Computed properties of Hf4Ni3Co (Pmmm)

This crystal was built from Hf4Fe3Co (Pmmm) by replacing Fe by Ni.

Method
VASP relaxed the cell in PBEsol, with PBE PAW potentials (Co, Ni, Hf_pv), a 450 eV cutoff, Gaussian smearing of 0.1 eV. A copy was also relaxed with the machine-learned potential PET-OMat-S.

Computing times, on virtual CPUs of a shared Intel Xeon server
Method | k-points | One run
PBEsol (VASP) | 13×9×5 | not given
r2SCAN (VASP) | 13×9×5 | not given
PET-OMat-S | n/a | under 1 s on 1 CPU
PBEsol+DMFT (w2dynamics) | 12×8×4 | 11 min on 16 CPUs
One run is the wall time to compute the 8-atom cell from scratch, at fixed geometry with those k-points, plus any analysis of its bands, orbitals and charges, which differs between methods. DMFT's k-points and times are for primitive cells, which can have fewer atoms, and one run covers its bands and all the iterations of its loop.

A machine-learned potential finds that this structure, once disturbed, distorts and gains at least 86 meV per atom. The properties listed below are for a state with no moment on Co or Ni. The density of states is a broadened average over interpolated bands, and can be 20% or more from the value at the Fermi level itself.

Structure
The crystal is orthorhombic (Pmmm). Its primitive cell in fractional coordinates:
a, b, c = 3.115, 4.428, 8.863 Å; α, β, γ = 90°, 90°, 90°
Ni 0.5 0.5 0
Ni 0.5 0 0.2501
Ni 0.5 0 0.7499
Co 0.5 0.5 0.5
Hf 0 0 0
Hf 0 0 0.5
Hf 0 0.5 0.2535
Hf 0 0.5 0.7465

Properties
Property | PBEsol | PET-OMat-S
Formation energy (eV/atom) | −0.429 | −0.415
Volume per atom (Å³) | 15.28 | 15.89
Bulk modulus (GPa) | n/a | 147
Density of states at E_F (states/eV per atom) | 0.94 | n/a

It has no band gap in PBEsol, and the states at the Fermi level are mainly Hf d and Ni d. Dynamical mean-field theory (PBEsol+DMFT in w2dynamics; U = 7.3 eV and J = 0.88 eV on Co d; U = 8.5 eV and J = 0.93 eV on Ni d) describes the paramagnet at 600 K. Such results depend on U and J. The paramagnet is a Fermi liquid. It has a mass enhancement of 1.2 and no large unscreened d moment.

Stability
At 0 K, PET-OMat-S finds it unstable, with imaginary vibration at the zone centre (down to 67i cm⁻¹).